Relaxed structures from a DFT study of O on C's site in C (Fd-3m)

They can include metastable forms and reference structures, such as a clean host or a free molecule. Learned potentials proposed many of the starting structures, and made any amorphous part.

A periodic cell (C127O, atomic moments summing to 1.3 μB), relaxed in r2SCAN:
128
Lattice="7.1195 -7.1195 0 7.1195 0 7.1195 0 -7.1195 7.1195" pbc="T T T"
C 6.671 -5.685 1.332
C 4.89 -4.002 1.329
C 3.134 -2.255 1.331
C 1.49 -0.618 1.485
C 7.578 -8.482 2.231
C 5.813 -6.678 2.19
C 4.005 -4.901 2.218
C 2.225 -3.132 2.225
C 6.689 -7.568 3.097
C 4.904 -5.787 3.1
C 8.454 -5.793 3.106
C 3.116 -4.017 3.113
C 6.676 -4.001 3.115
C 1.333 -2.255 3.131
C 4.895 -2.232 3.111
C 3.13 -0.45 3.128
C 7.561 -10.245 4.007
C 5.784 -8.452 3.993
C 9.343 -8.465 4.006
C 4.002 -6.679 4.002
C 7.564 -6.679 3.996
C 2.219 -4.901 4.004
C 5.784 -4.901 3.998
C 4.002 -3.125 4.001
C 6.672 -9.342 4.887
C 4.892 -7.567 4.889
C 8.455 -7.569 4.89
C 3.101 -5.788 4.902
C 6.674 -5.792 4.888
C 10.234 -5.791 4.89
C 1.331 -4.002 4.888
C 4.891 -4.018 4.889
C 8.453 -4.013 4.89
C 6.673 -2.254 4.872
C 3.113 -2.232 4.892
C 4.878 -0.449 4.876
C 7.555 -11.988 5.769
C 5.775 -10.225 5.776
C 9.341 -10.235 5.781
C 3.993 -8.453 5.783
C 7.561 -8.454 5.779
C 11.116 -8.464 5.779
C 2.19 -6.679 5.813
C 5.78 -6.678 5.779
C 9.342 -6.679 5.78
C 3.998 -4.901 5.784
C 7.562 -4.903 5.78
C 5.778 -3.133 5.778
C 6.522 -0.617 6.518
C 6.667 -11.103 6.664
C 4.889 -9.342 6.671
C 8.454 -9.342 6.67
C 3.1 -7.569 6.686
C 6.672 -7.567 6.67
C 10.234 -7.569 6.669
C 4.89 -5.792 6.672
C 8.454 -5.791 6.67
C 12.017 -5.793 6.669
C 1.332 -5.689 6.671
C 3.117 -4.002 6.673
C 6.672 -4.016 6.67
C 10.234 -4.012 6.67
C 4.874 -2.254 6.672
C 8.449 -2.234 6.676
C 12.891 -8.482 7.546
O 7.555 -13.476 7.558
C 5.769 -11.988 7.553
C 9.353 -11.989 7.566
C 4.008 -10.246 7.561
C 7.561 -10.223 7.561
C 11.115 -10.244 7.561
C 2.233 -8.484 7.577
C 5.78 -8.454 7.561
C 9.342 -8.454 7.561
C 3.997 -6.679 7.564
C 7.561 -6.678 7.561
C 11.126 -6.679 7.558
C 5.78 -4.903 7.561
C 9.343 -4.902 7.56
C 7.561 -3.125 7.561
C 12.027 -7.568 8.436
C 10.235 -5.792 8.449
C 6.678 -2.234 8.446
C 8.46 -11.103 8.457
C 6.672 -9.341 8.452
C 10.237 -9.342 8.451
C 4.892 -7.569 8.452
C 8.454 -7.566 8.452
C 3.109 -5.793 8.452
C 6.672 -5.791 8.452
C 4.892 -4.012 8.451
C 8.454 -4.016 8.451
C 11.119 -12.02 9.342
C 5.782 -10.235 9.34
C 9.346 -10.224 9.346
C 12.902 -10.24 9.339
C 4.007 -8.465 9.344
C 7.561 -8.454 9.342
C 11.129 -8.452 9.338
C 5.78 -6.679 9.341
C 9.343 -6.678 9.342
C 7.561 -4.902 9.342
C 9.355 -13.821 9.354
C 7.568 -11.989 9.352
C 10.233 -11.126 10.231
C 8.453 -9.342 10.235
C 12.015 -9.346 10.228
C 6.671 -7.569 10.232
C 10.234 -7.567 10.232
C 4.892 -5.791 10.232
C 8.452 -5.791 10.233
C 6.672 -4.012 10.232
C 11.122 -13.803 11.122
C 9.342 -12.02 11.119
C 12.899 -12.02 11.122
C 7.561 -10.245 11.115
C 11.12 -10.236 11.12
C 5.779 -8.464 11.116
C 9.339 -8.453 11.128
C 7.559 -6.679 11.125
C 12.012 -11.125 12.009
C 10.23 -9.346 12.013
C 8.438 -7.568 12.024
C 6.672 -5.793 12.014
C 12.889 -13.819 12.888
C 11.123 -12.02 12.899
C 9.339 -10.24 12.901
C 7.547 -8.483 12.89

A periodic cell (C127O, charge +2), relaxed in HSE06:
128
Lattice="7.1195 -7.1195 0 7.1195 0 7.1195 0 -7.1195 7.1195" pbc="T T T"
C 4.89 -3.999 1.343
C 3.121 -2.23 1.342
C 6.61 -5.719 1.403
C 1.394 -0.501 1.394
C 7.556 -8.456 2.226
C 5.78 -6.682 2.228
C 4 -4.894 2.224
C 2.224 -3.118 2.224
C 6.678 -7.562 3.12
C 4.889 -5.776 3.12
C 8.453 -5.787 3.12
C 3.116 -4.004 3.113
C 6.668 -3.998 3.12
C 1.344 -2.229 3.119
C 4.894 -2.225 3.114
C 3.121 -0.453 3.12
C 7.56 -10.233 4.004
C 5.781 -8.455 4.005
C 9.343 -8.454 4.007
C 4.004 -6.677 4.004
C 7.563 -6.674 4.009
C 2.225 -4.893 3.999
C 5.783 -4.893 4.007
C 4.003 -3.115 4.003
C 6.676 -9.343 4.894
C 4.896 -7.563 4.895
C 8.455 -7.564 4.897
C 3.122 -5.775 4.886
C 6.674 -5.784 4.897
C 10.234 -5.784 4.895
C 1.346 -3.998 4.887
C 4.895 -4.004 4.893
C 8.454 -4.005 4.895
C 3.116 -2.225 4.892
C 6.666 -2.232 4.885
C 4.888 -0.454 4.887
C 7.556 -12.011 5.782
C 5.782 -10.233 5.782
C 9.345 -10.23 5.783
C 4.004 -8.455 5.783
C 7.562 -8.453 5.785
C 11.119 -8.455 5.783
C 2.227 -6.68 5.78
C 5.784 -6.674 5.785
C 9.342 -6.673 5.784
C 4.008 -4.893 5.783
C 7.564 -4.895 5.785
C 5.782 -3.118 5.782
C 1.406 -5.714 6.606
C 6.596 -0.523 6.597
C 6.678 -11.119 6.676
C 4.896 -9.343 6.675
C 8.455 -9.341 6.673
C 3.12 -7.561 6.676
C 6.676 -7.563 6.674
C 10.232 -7.564 6.673
C 4.898 -5.784 6.674
C 8.454 -5.785 6.674
C 12.009 -5.787 6.677
C 3.123 -3.997 6.665
C 6.674 -4.007 6.673
C 10.233 -4.005 6.675
C 4.888 -2.232 6.664
C 8.451 -2.229 6.677
O 7.581 -13.793 7.578
C 5.782 -12.012 7.557
C 9.348 -12.008 7.57
C 4.004 -10.234 7.56
C 7.563 -10.229 7.563
C 11.123 -10.234 7.567
C 2.227 -8.457 7.557
C 5.785 -8.453 7.563
C 9.343 -8.454 7.564
C 12.898 -8.458 7.57
C 4.008 -6.674 7.564
C 7.563 -6.673 7.564
C 11.118 -6.674 7.564
C 5.784 -4.895 7.565
C 9.343 -4.895 7.563
C 7.563 -3.119 7.564
C 8.452 -11.118 8.45
C 6.675 -9.341 8.454
C 10.234 -9.343 8.453
C 4.898 -7.565 8.453
C 8.455 -7.563 8.452
C 12.009 -7.561 8.45
C 3.121 -5.787 8.451
C 6.675 -5.785 8.453
C 10.232 -5.784 8.454
C 4.896 -4.005 8.453
C 8.455 -4.007 8.454
C 6.678 -2.23 8.451
C 9.347 -13.787 9.348
C 7.57 -12.009 9.349
C 11.124 -12.013 9.345
C 5.783 -10.23 9.344
C 9.344 -10.233 9.345
C 12.901 -10.235 9.345
C 4.007 -8.454 9.344
C 7.564 -8.453 9.342
C 11.122 -8.455 9.345
C 5.784 -6.674 9.343
C 9.342 -6.675 9.343
C 7.562 -4.894 9.342
C 10.234 -11.124 10.233
C 8.454 -9.343 10.232
C 12.015 -9.344 10.234
C 6.675 -7.565 10.23
C 10.234 -7.563 10.233
C 4.896 -5.785 10.233
C 8.455 -5.783 10.23
C 6.676 -4.005 10.233
C 11.122 -13.79 11.123
C 9.344 -12.012 11.124
C 12.901 -12.012 11.123
C 7.566 -10.234 11.123
C 11.122 -10.234 11.123
C 5.782 -8.455 11.119
C 9.343 -8.455 11.123
C 7.563 -6.673 11.118
C 12.014 -11.124 12.014
C 10.234 -9.343 12.014
C 8.451 -7.56 12.008
C 6.678 -5.787 12.008
C 12.899 -13.787 12.901
C 11.122 -12.013 12.903
C 9.344 -10.234 12.902
C 7.568 -8.459 12.898

A periodic cell (C127O, charge +1, net moment 1 μB), relaxed in HSE06:
128
Lattice="7.1195 -7.1195 0 7.1195 0 7.1195 0 -7.1195 7.1195" pbc="T T T"
C 4.897 -4.008 1.336
C 3.112 -2.223 1.336
C 6.678 -5.728 1.39
C 1.389 -0.442 1.39
C 7.555 -8.44 2.214
C 5.797 -6.682 2.215
C 4.002 -4.896 2.221
C 2.221 -3.115 2.221
C 6.678 -7.56 3.116
C 4.897 -5.782 3.11
C 8.46 -5.78 3.129
C 3.114 -4.005 3.112
C 6.674 -3.998 3.12
C 1.338 -2.223 3.111
C 4.891 -2.228 3.107
C 3.122 -0.446 3.12
C 7.559 -10.234 4.003
C 5.783 -8.454 4.004
C 9.342 -8.454 4.003
C 4.003 -6.677 4.003
C 7.565 -6.673 4.01
C 2.221 -4.897 4.003
C 5.783 -4.896 4.003
C 4.001 -3.118 4.001
C 6.676 -9.343 4.894
C 4.896 -7.563 4.894
C 8.455 -7.565 4.896
C 3.112 -5.782 4.895
C 6.675 -5.784 4.895
C 10.236 -5.785 4.896
C 1.338 -4.008 4.895
C 4.891 -4.011 4.89
C 8.454 -4.003 4.896
C 3.109 -2.228 4.89
C 6.669 -2.25 4.869
C 4.87 -0.45 4.869
C 7.555 -12.023 5.797
C 5.783 -10.234 5.784
C 9.342 -10.234 5.783
C 4.003 -8.454 5.784
C 7.563 -8.453 5.785
C 11.111 -8.461 5.777
C 2.213 -6.681 5.798
C 5.784 -6.674 5.784
C 9.343 -6.674 5.785
C 4.003 -4.896 5.783
C 7.563 -4.895 5.785
C 5.777 -3.126 5.777
C 6.506 -0.615 6.504
C 6.679 -11.121 6.677
C 4.895 -9.343 6.674
C 8.455 -9.342 6.673
C 3.117 -7.56 6.677
C 6.675 -7.564 6.674
C 10.232 -7.567 6.671
C 4.897 -5.784 6.673
C 8.454 -5.785 6.674
C 12.017 -5.798 6.672
C 1.39 -5.728 6.676
C 3.123 -3.998 6.672
C 6.673 -4.007 6.671
C 10.234 -4.005 6.674
C 4.87 -2.25 6.668
C 8.442 -2.222 6.672
C 12.879 -8.478 7.543
C 5.797 -12.023 7.556
C 9.367 -11.99 7.572
C 4.003 -10.234 7.561
C 7.565 -10.228 7.565
C 11.117 -10.24 7.563
C 5.784 -8.454 7.563
C 9.343 -8.453 7.564
C 2.213 -8.44 7.556
C 4.008 -6.672 7.565
C 7.563 -6.674 7.564
C 11.122 -6.677 7.561
C 5.784 -4.894 7.564
C 9.342 -4.895 7.563
C 7.56 -3.115 7.561
O 7.713 -13.644 7.712
C 12.017 -7.566 8.44
C 6.672 -2.222 8.44
C 8.46 -11.109 8.458
C 6.675 -9.342 8.454
C 10.236 -9.342 8.453
C 4.897 -7.564 8.453
C 8.454 -7.564 8.453
C 3.13 -5.779 8.458
C 6.675 -5.785 8.453
C 10.234 -5.786 8.452
C 4.898 -4.003 8.453
C 8.453 -4.005 8.452
C 11.13 -12.008 9.349
C 5.783 -10.234 9.341
C 9.348 -10.226 9.348
C 12.904 -10.231 9.343
C 4.003 -8.454 9.342
C 7.563 -8.453 9.343
C 11.126 -8.452 9.342
C 5.784 -6.674 9.343
C 9.342 -6.675 9.343
C 7.562 -4.895 9.343
C 9.367 -13.785 9.367
C 7.573 -11.991 9.366
C 10.238 -11.12 10.237
C 8.454 -9.342 10.235
C 12.016 -9.342 10.233
C 6.672 -7.567 10.231
C 10.234 -7.563 10.233
C 4.898 -5.785 10.234
C 8.453 -5.786 10.233
C 6.675 -4.005 10.233
C 11.117 -13.794 11.117
C 9.348 -12.009 11.131
C 12.904 -12.015 11.127
C 7.562 -10.241 11.117
C 11.125 -10.231 11.126
C 5.777 -8.461 11.111
C 9.342 -8.452 11.126
C 7.561 -6.677 11.123
C 12.016 -11.124 12.015
C 10.233 -9.342 12.015
C 8.441 -7.566 12.016
C 6.673 -5.798 12.016
C 12.88 -13.814 12.88
C 11.126 -12.015 12.905
C 9.342 -10.231 12.905
C 7.542 -8.477 12.88

A periodic cell (C127O), relaxed in HSE06:
128
Lattice="7.1195 -7.1195 0 7.1195 0 7.1195 0 -7.1195 7.1195" pbc="T T T"
C 4.865 -3.981 1.337
C 3.119 -2.224 1.335
C 1.432 -0.44 1.335
C 6.501 -5.625 1.493
C 7.561 -8.419 2.196
C 5.753 -6.655 2.239
C 3.986 -4.888 2.23
C 2.218 -3.108 2.224
C 6.671 -7.546 3.103
C 4.865 -5.781 3.137
C 8.447 -5.78 3.113
C 3.103 -3.999 3.119
C 6.67 -3.985 3.133
C 1.333 -2.21 3.106
C 4.888 -2.221 3.116
C 3.119 -0.439 3.12
C 7.559 -10.231 4.007
C 5.785 -8.448 3.999
C 9.337 -8.447 4.004
C 3.993 -6.672 4.013
C 7.559 -6.668 4.002
C 2.218 -4.894 4.01
C 5.774 -4.889 4.012
C 3.994 -3.111 4.007
C 6.672 -9.343 4.895
C 4.898 -7.561 4.893
C 8.448 -7.56 4.894
C 3.119 -5.783 4.894
C 6.671 -5.779 4.895
C 10.228 -5.78 4.896
C 1.333 -4.012 4.908
C 4.888 -4.002 4.898
C 8.449 -4 4.896
C 3.103 -2.223 4.895
C 6.67 -2.238 4.88
C 4.865 -0.441 4.877
C 7.561 -12.042 5.818
C 5.785 -10.239 5.789
C 9.337 -10.234 5.79
C 4.014 -8.456 5.782
C 7.559 -8.453 5.785
C 11.105 -8.454 5.783
C 2.251 -6.677 5.774
C 5.784 -6.671 5.785
C 9.336 -6.67 5.785
C 4.003 -4.891 5.787
C 7.559 -4.89 5.786
C 5.773 -3.116 5.785
C 6.501 -0.597 6.521
C 6.672 -11.134 6.692
C 4.898 -9.345 6.677
C 8.448 -9.344 6.678
C 3.137 -7.567 6.67
C 6.674 -7.562 6.676
C 10.224 -7.561 6.676
C 1.432 -5.783 6.679
C 4.898 -5.78 6.676
C 8.449 -5.78 6.676
C 12.006 -5.786 6.682
C 3.119 -3.998 6.679
C 6.671 -4 6.675
C 10.227 -4 6.677
C 4.865 -2.241 6.677
C 8.447 -2.217 6.676
O 7.892 -13.79 7.567
C 5.753 -11.998 7.582
C 9.37 -11.998 7.573
C 3.993 -10.225 7.566
C 7.559 -10.235 7.569
C 11.112 -10.237 7.567
C 2.251 -8.463 7.561
C 5.784 -8.452 7.566
C 9.335 -8.452 7.567
C 12.873 -8.463 7.551
C 4.015 -6.671 7.567
C 7.559 -6.671 7.567
C 11.113 -6.671 7.567
C 5.784 -4.889 7.567
C 9.335 -4.89 7.566
C 7.559 -3.107 7.564
C 6.672 -2.207 8.441
C 8.447 -11.124 8.458
C 6.671 -9.342 8.458
C 10.228 -9.342 8.457
C 4.899 -7.562 8.458
C 8.449 -7.562 8.457
C 12.006 -7.556 8.451
C 3.136 -5.775 8.463
C 6.673 -5.78 8.458
C 10.223 -5.78 8.457
C 4.897 -3.997 8.457
C 8.448 -3.998 8.456
C 5.774 -10.226 9.349
C 9.338 -10.232 9.348
C 12.905 -10.223 9.344
C 4.003 -8.451 9.346
C 7.559 -8.451 9.348
C 11.117 -8.45 9.345
C 5.784 -6.671 9.348
C 9.335 -6.671 9.348
C 7.56 -4.889 9.348
C 9.37 -13.784 9.359
C 7.539 -11.995 9.362
C 11.133 -12.006 9.352
C 10.234 -11.12 10.237
C 8.449 -9.342 10.238
C 12.013 -9.338 10.233
C 6.671 -7.562 10.238
C 10.228 -7.561 10.237
C 4.898 -5.781 10.241
C 8.448 -5.782 10.239
C 6.672 -3.999 10.238
C 11.112 -13.79 11.121
C 9.338 -12.009 11.125
C 12.905 -12.013 11.135
C 7.556 -10.231 11.126
C 11.122 -10.23 11.127
C 5.774 -8.453 11.122
C 9.338 -8.452 11.128
C 7.559 -6.674 11.131
C 12.013 -11.123 12.019
C 10.233 -9.341 12.016
C 8.447 -7.562 12.021
C 6.672 -5.796 12.03
C 12.873 -13.806 12.894
C 11.118 -12.012 12.908
C 9.338 -10.229 12.905
C 7.539 -8.466 12.891

A periodic cell (C127O, charge -1, net moment 1 μB), relaxed in HSE06:
128
Lattice="7.1195 -7.1195 0 7.1195 0 7.1195 0 -7.1195 7.1195" pbc="T T T"
C 4.863 -3.984 1.329
C 3.122 -2.226 1.333
C 1.459 -0.431 1.326
C 6.491 -5.632 1.485
C 7.563 -8.409 2.184
C 5.751 -6.647 2.233
C 3.983 -4.887 2.231
C 2.217 -3.106 2.223
C 6.669 -7.543 3.096
C 4.863 -5.789 3.133
C 8.446 -5.782 3.106
C 3.101 -3.998 3.12
C 6.672 -3.989 3.129
C 1.329 -2.206 3.102
C 4.891 -2.22 3.117
C 3.122 -0.437 3.123
C 7.559 -10.231 4.007
C 5.785 -8.447 3.996
C 9.336 -8.448 4.002
C 3.991 -6.669 4.012
C 7.557 -6.667 3.998
C 2.217 -4.895 4.011
C 5.772 -4.891 4.008
C 3.995 -3.111 4.007
C 6.672 -9.342 4.895
C 4.896 -7.56 4.891
C 8.446 -7.56 4.891
C 3.122 -5.786 4.892
C 6.67 -5.778 4.893
C 10.224 -5.781 4.894
C 1.329 -4.017 4.912
C 4.891 -4.001 4.898
C 8.446 -3.998 4.894
C 3.102 -2.224 4.894
C 6.673 -2.232 4.885
C 4.863 -0.433 4.88
C 7.563 -12.053 5.83
C 5.785 -10.241 5.79
C 9.336 -10.235 5.79
C 4.016 -8.457 5.781
C 7.559 -8.452 5.785
C 11.103 -8.454 5.784
C 2.261 -6.673 5.771
C 5.785 -6.671 5.783
C 9.332 -6.671 5.785
C 4.005 -4.891 5.786
C 7.557 -4.889 5.785
C 5.772 -3.113 5.787
C 6.49 -0.59 6.529
C 6.669 -11.141 6.695
C 4.897 -9.347 6.677
C 8.446 -9.346 6.678
C 3.142 -7.569 6.669
C 6.672 -7.562 6.676
C 10.222 -7.561 6.676
C 1.459 -5.791 6.688
C 4.901 -5.78 6.675
C 8.448 -5.779 6.675
C 12.002 -5.784 6.68
C 3.123 -3.996 6.681
C 6.671 -3.997 6.675
C 10.224 -3.998 6.676
C 4.863 -2.239 6.684
C 8.447 -2.21 6.678
C 12.87 -8.457 7.543
O 7.972 -13.79 7.567
C 5.751 -12.004 7.591
C 9.381 -11.995 7.569
C 3.991 -10.225 7.569
C 7.558 -10.24 7.57
C 11.11 -10.236 7.565
C 2.261 -8.466 7.565
C 5.785 -8.454 7.567
C 9.333 -8.453 7.566
C 4.019 -6.671 7.567
C 7.559 -6.671 7.566
C 11.111 -6.671 7.567
C 5.785 -4.888 7.567
C 9.333 -4.888 7.567
C 7.558 -3.102 7.563
C 6.668 -2.201 8.438
C 8.447 -11.132 8.455
C 6.67 -9.345 8.459
C 10.224 -9.344 8.457
C 4.901 -7.562 8.458
C 8.448 -7.562 8.459
C 12.003 -7.558 8.454
C 3.142 -5.773 8.464
C 6.673 -5.78 8.458
C 10.222 -5.78 8.457
C 4.897 -3.995 8.456
C 8.445 -3.996 8.455
C 7.526 -12.009 9.348
C 5.771 -10.229 9.346
C 9.333 -10.235 9.347
C 12.904 -10.221 9.344
C 4.005 -8.451 9.347
C 7.557 -8.453 9.348
C 11.113 -8.449 9.345
C 9.334 -6.67 9.349
C 7.559 -4.889 9.349
C 9.381 -13.789 9.362
C 11.136 -12.004 9.353
C 5.785 -6.671 9.35
C 10.232 -11.12 10.237
C 8.446 -9.343 10.24
C 12.01 -9.337 10.233
C 6.671 -7.563 10.24
C 10.224 -7.561 10.24
C 4.897 -5.782 10.242
C 8.446 -5.783 10.242
C 6.672 -3.999 10.239
C 11.111 -13.792 11.122
C 9.334 -12.01 11.122
C 12.904 -12.014 11.137
C 7.549 -10.231 11.126
C 11.121 -10.231 11.126
C 9.334 -8.452 11.131
C 5.772 -8.45 11.125
C 7.557 -6.674 11.136
C 12.011 -11.124 12.021
C 10.232 -9.342 12.016
C 8.446 -7.56 12.027
C 6.668 -5.799 12.037
C 12.87 -13.814 12.9
C 11.113 -12.012 12.908
C 9.334 -10.227 12.905
C 7.526 -8.452 12.905

A periodic cell (C127O, charge -2), relaxed in HSE06:
128
Lattice="7.1195 -7.1195 0 7.1195 0 7.1195 0 -7.1195 7.1195" pbc="T T T"
O 7.108 -6.669 0.441
C 6.545 -5.801 1.315
C 4.889 -3.999 1.33
C 3.148 -2.244 1.324
C 1.528 -0.598 1.486
C 7.615 -8.453 2.224
C 5.746 -6.677 2.242
C 4.002 -4.893 2.226
C 2.235 -3.115 2.223
C 6.687 -7.562 3.101
C 4.889 -5.789 3.118
C 8.462 -5.802 3.09
C 3.119 -4.005 3.114
C 6.683 -4.021 3.097
C 1.335 -2.233 3.124
C 4.909 -2.225 3.116
C 3.148 -0.433 3.134
C 7.582 -10.233 4.005
C 5.796 -8.453 3.999
C 9.354 -8.451 4.005
C 4.019 -6.672 3.995
C 7.57 -6.675 3.994
C 2.235 -4.895 4.004
C 5.79 -4.897 3.998
C 4.012 -3.114 4.004
C 6.686 -9.347 4.89
C 4.907 -7.565 4.89
C 8.46 -7.565 4.891
C 3.148 -5.794 4.874
C 6.684 -5.785 4.889
C 10.234 -5.784 4.888
C 1.334 -3.995 4.885
C 4.91 -4.002 4.893
C 8.46 -4.002 4.892
C 3.119 -2.223 4.895
C 6.683 -2.206 4.912
C 4.889 -0.439 4.89
C 7.615 -12.013 5.785
C 5.795 -10.238 5.784
C 9.354 -10.232 5.785
C 7.57 -8.455 5.782
C 11.121 -8.454 5.783
C 4.012 -8.449 5.788
C 5.792 -6.673 5.782
C 9.342 -6.673 5.78
C 2.254 -6.638 5.784
C 4.022 -4.89 5.78
C 7.567 -4.891 5.782
C 5.79 -3.108 5.787
C 1.531 -5.628 6.521
C 6.686 -11.137 6.676
C 4.906 -9.347 6.673
C 8.46 -9.347 6.673
C 3.124 -7.559 6.679
C 6.683 -7.565 6.672
C 10.229 -7.564 6.673
C 4.907 -5.782 6.673
C 8.457 -5.782 6.673
C 11.986 -5.775 6.666
C 3.149 -3.983 6.684
C 6.683 -3.998 6.676
C 10.234 -3.997 6.675
C 4.889 -2.227 6.679
C 8.462 -2.201 6.692
C 6.546 -0.425 6.694
C 9.374 -12.011 7.53
C 5.745 -11.995 7.561
C 4.019 -10.242 7.567
C 7.569 -10.244 7.562
C 11.138 -10.223 7.561
C 2.253 -8.454 7.598
C 5.793 -8.455 7.564
C 9.342 -8.457 7.564
C 12.865 -8.47 7.567
C 4.013 -6.674 7.564
C 7.568 -6.674 7.565
C 11.106 -6.673 7.565
C 5.792 -4.891 7.564
C 9.342 -4.889 7.564
C 7.569 -3.102 7.565
C 8.462 -11.146 8.435
C 3.125 -5.788 8.449
C 6.684 -9.349 8.452
C 10.234 -9.35 8.454
C 4.908 -7.564 8.455
C 8.458 -7.566 8.457
C 11.986 -7.572 8.464
C 6.682 -5.781 8.457
C 10.228 -5.782 8.456
C 4.905 -3.999 8.456
C 8.46 -4 8.456
C 6.686 -2.209 8.452
C 9.372 -13.828 9.344
C 7.567 -12.058 9.298
C 11.131 -12.017 9.34
C 5.79 -10.238 9.341
C 9.34 -10.244 9.339
C 12.914 -10.228 9.344
C 4.022 -8.457 9.347
C 7.567 -8.456 9.347
C 5.793 -6.674 9.346
C 9.342 -6.674 9.349
C 7.571 -4.892 9.347
C 11.109 -8.46 9.35
C 10.239 -11.127 10.229
C 8.46 -9.345 10.236
C 12.019 -9.344 10.235
C 6.684 -7.562 10.24
C 10.234 -7.564 10.241
C 4.906 -5.782 10.238
C 8.46 -5.782 10.239
C 6.686 -3.999 10.238
C 11.138 -13.795 11.133
C 9.341 -12.018 11.112
C 12.915 -12.013 11.129
C 7.568 -10.233 11.124
C 11.125 -10.233 11.124
C 5.79 -8.45 11.129
C 9.34 -8.449 11.136
C 7.57 -6.672 11.136
C 12.019 -11.123 12.013
C 10.239 -9.339 12.018
C 8.462 -7.545 12.039
C 6.686 -5.786 12.029
C 12.864 -13.791 12.887
C 11.109 -12.007 12.898
C 9.34 -10.222 12.908
C 7.566 -8.408 12.95

A periodic cell (C127O), relaxed in HSE06:
128
Lattice="7.1195 -7.1195 0 7.1195 0 7.1195 0 -7.1195 7.1195" pbc="T T T"
C 4.868 -3.986 1.337
C 3.118 -2.225 1.335
C 1.429 -0.446 1.341
C 6.517 -5.629 1.489
C 7.563 -8.421 2.197
C 5.761 -6.654 2.235
C 3.986 -4.887 2.231
C 2.217 -3.108 2.225
C 6.673 -7.546 3.104
C 4.868 -5.781 3.132
C 8.448 -5.78 3.114
C 3.103 -3.999 3.119
C 6.666 -3.985 3.132
C 1.331 -2.211 3.107
C 4.888 -2.22 3.116
C 3.119 -0.439 3.121
C 7.559 -10.231 4.007
C 5.785 -8.448 3.999
C 9.337 -8.448 4.004
C 3.994 -6.671 4.011
C 7.559 -6.668 4.003
C 2.217 -4.894 4.01
C 5.773 -4.89 4.012
C 3.995 -3.111 4.007
C 6.673 -9.342 4.896
C 4.897 -7.561 4.892
C 8.448 -7.56 4.894
C 3.119 -5.783 4.893
C 6.671 -5.779 4.896
C 10.227 -5.781 4.896
C 1.331 -4.011 4.907
C 4.888 -4.003 4.898
C 8.448 -4.001 4.896
C 3.103 -2.223 4.895
C 6.666 -2.236 4.882
C 4.868 -0.442 4.882
C 7.563 -12.04 5.817
C 5.785 -10.238 5.789
C 9.337 -10.234 5.79
C 4.012 -8.456 5.782
C 7.56 -8.452 5.786
C 11.106 -8.454 5.784
C 2.248 -6.676 5.777
C 5.783 -6.671 5.785
C 9.336 -6.671 5.786
C 4.003 -4.892 5.787
C 7.558 -4.891 5.786
C 5.773 -3.116 5.786
C 6.519 -0.592 6.526
C 6.673 -11.133 6.691
C 4.897 -9.345 6.677
C 8.448 -9.343 6.678
C 3.134 -7.566 6.672
C 6.673 -7.562 6.675
C 10.224 -7.562 6.676
C 1.43 -5.776 6.673
C 4.898 -5.78 6.676
C 8.449 -5.78 6.676
C 12.007 -5.785 6.681
C 3.119 -3.997 6.679
C 6.671 -4 6.675
C 10.228 -4 6.676
C 4.868 -2.237 6.676
C 8.449 -2.219 6.676
C 12.881 -8.459 7.55
O 7.838 -13.792 7.565
C 5.761 -12.002 7.584
C 9.367 -12.001 7.572
C 3.993 -10.226 7.566
C 7.559 -10.235 7.57
C 11.113 -10.234 7.567
C 2.248 -8.46 7.562
C 5.783 -8.453 7.566
C 9.336 -8.452 7.567
C 4.014 -6.671 7.567
C 7.559 -6.671 7.566
C 11.113 -6.671 7.566
C 5.783 -4.889 7.567
C 9.336 -4.89 7.566
C 7.559 -3.108 7.564
C 6.673 -2.209 8.443
C 8.449 -11.124 8.457
C 6.671 -9.342 8.458
C 10.227 -9.342 8.457
C 4.899 -7.561 8.457
C 8.449 -7.561 8.457
C 12.007 -7.557 8.452
C 3.134 -5.776 8.462
C 6.673 -5.78 8.457
C 10.225 -5.78 8.457
C 4.896 -3.997 8.457
C 8.448 -3.999 8.456
C 5.773 -10.225 9.348
C 9.337 -10.232 9.349
C 12.904 -10.223 9.345
C 7.558 -8.451 9.347
C 4.003 -8.45 9.346
C 11.117 -8.45 9.345
C 5.783 -6.67 9.349
C 9.336 -6.671 9.348
C 7.559 -4.89 9.348
C 9.367 -13.786 9.356
C 7.542 -12 9.356
C 11.131 -12.005 9.352
C 10.233 -11.119 10.238
C 8.448 -9.342 10.237
C 12.013 -9.337 10.234
C 6.671 -7.562 10.237
C 10.228 -7.561 10.238
C 4.897 -5.781 10.241
C 8.448 -5.782 10.239
C 6.673 -4 10.238
C 11.114 -13.79 11.123
C 9.338 -12.009 11.125
C 12.904 -12.013 11.135
C 7.554 -10.23 11.127
C 11.123 -10.231 11.126
C 5.773 -8.452 11.121
C 9.337 -8.453 11.128
C 7.559 -6.674 11.13
C 12.012 -11.123 12.02
C 10.233 -9.342 12.015
C 8.449 -7.561 12.019
C 6.673 -5.795 12.029
C 12.881 -13.807 12.899
C 11.118 -12.012 12.907
C 9.338 -10.23 12.904
C 7.543 -8.46 12.897
